Computed properties of Sn8TeO7 (Cm)

Sn8TeO7 was modelled from SnS (Pnma) by replacing 12.5% of the S by Te in an ordered pattern, then replacing S by O.

r2SCAN+rVV10: meta-GGA DFT (VASP), gave the structure
HSE06: hybrid DFT (VASP), at the r2SCAN+rVV10 geometry
rev-vdW-DF2: plane-wave DFT (VASP), relaxed for itself

Computing times, on virtual CPUs of a shared Intel Xeon server
Method | k-points | One run
r2SCAN+rVV10 (VASP) | 5×5×3 | 7.9 min on 16 CPUs
rev-vdW-DF2 (VASP) | 5×5×3 | 4.7 min on 12 CPUs
mBJ (VASP) | 5×5×3 | 24 min on 4 CPUs
HSE06 (VASP) | 3×3×2 | 13 min on 16 CPUs
One run is the wall time to compute the 16-atom cell from scratch, at fixed geometry with those k-points, plus any analysis of its bands, orbitals and charges, which differs between methods.

An atom moved by 2.1 Å as the cell relaxed, so its bonds may not be those that it was built with. The cell's proportions changed by 41% as it relaxed. Spin-orbit coupling is left out of the properties listed below, though the crystal holds Te.

The crystal is monoclinic (Cm). Its primitive cell in fractional coordinates:
a, b, c = 5.963, 5.963, 11.178 Å; α, β, γ = 78.49°, 78.49°, 69.09°
Te 0.153 0.903 0.4382
O 0.499 0.249 0.2224
O 0.0028 0.2306 0.7655
O 0.4806 0.7528 0.7655
O 0.5273 0.7629 0.1631
O 0.0129 0.2773 0.1631
O 0.4947 0.2447 0.7816
O 0.9825 0.7325 0.7659
Sn 0.1411 0.8911 0.1729
Sn 0.6885 0.4385 0.0812
Sn 0.7944 0.0241 0.8745
Sn 0.2741 0.5444 0.8745
Sn 0.6341 0.881 0.3025
Sn 0.131 0.3841 0.3025
Sn 0.3549 0.1049 0.6636
Sn 0.829 0.579 0.6631

Property | r2SCAN+rVV10 | HSE06 | rev-vdW-DF2
Band gap (eV) | 1.11 | 1.47 | 1.00
Formation energy (eV/atom) | −1.152 | n/a | −1.173
Volume per atom (Å³) | 22.52 | n/a | 23.17
Harmonic-mean electron mass (m_e) | 0.594 | n/a | 0.677

In r2SCAN+rVV10 the gap is indirect; the conduction edge is mainly Sn p.